Monoclinic CdZnSi2Sb2P2 from first principles

CdZnSi2Sb2P2 was derived from CdZnSi2P4 (I-4) by replacing 50% of the P by Sb in an ordered pattern.

How was it computed?
The geometry is from HSE06 (our DFT code, 420 eV cutoff) under symmetry constraints. Values from r2SCAN (our DFT code) and the machine-learned potential SevenNet-l3i5 follow a separate relaxation.

Computing times, on virtual CPUs of a shared AMD EPYC server
Method | k-points | One run
HSE06 (our DFT code) | 6×6×6 | 1.7 min on 6 CPUs
HSE06 (VASP) | 3×3×3 | not given
r2SCAN (our DFT code) | 6×6×6 | 2.6 min on 1 CPU
r2SCAN+SOC (our DFT code) | 6×6×6 | 2.5 min on 2 CPUs
SCAN+rVV10 (VASP) | 6×6×6 | not given
DD-RSH-CAM (VASP) | 4×4×4 | not given
SevenNet-l3i5 | n/a | under 1 s on 1 CPU
One run is the wall time to compute the 8-atom cell from scratch, at fixed geometry with those k-points, plus any analysis of its bands, orbitals and charges, which differs between methods. One run of DD-RSH-CAM (VASP) leaves out the run for its permittivity. Semilocal runs correct the energies, forces and stresses of HSE06 (VASP) for a coarse k-mesh, and a single run's time leaves them out.

Spin-orbit coupling is left out of the properties listed below, though the crystal holds Sb. The formation energy's elemental references include orthorhombic P.

Where are the atoms?
data_CdZnSi2Sb2P2
_symmetry_space_group_name_H-M 'C2'
_symmetry_Int_Tables_number 5
_cell_length_a 8.262
_cell_length_b 11.286
_cell_length_c 5.78
_cell_angle_alpha 90
_cell_angle_beta 133.98
_cell_angle_gamma 90
loop_
_atom_site_label
_atom_site_fract_x
_atom_site_fract_y
_atom_site_fract_z
Si1 0 0.4868 0
Si2 0 0.2631 0.5
P1 0.2111 0.3712 0.4507
Sb1 0.2413 0.63 0.0061
Zn1 0 0.7674 0.5
Cd1 0 0.9803 0

What does the calculation predict?
Property | HSE06 | r2SCAN | SevenNet-l3i5
Band gap (eV) | 1.03 | 0.68 | n/a
Formation energy (eV/atom) | −0.102 | −0.098 | −0.070
Volume per atom (Å³) | 24.24 | 24.19 | 24.57
Bulk modulus (GPa) | n/a | n/a | 58

In HSE06 the gap is direct; the valence edge is mainly Sb p. PBEsol in our DFT code disagrees on the band gap, giving 0.34 eV. AM05 in the program VASP disagrees on the band gap, giving 0.37 eV.

What is known of its stability?
At 0 K, PBEsol in our DFT code finds no imaginary vibration at the zone centre. Its HSE06 energy of mixing from CdZnSi2P4 and CdZnSi2Sb4 in the I-4 structure is +67 meV/atom.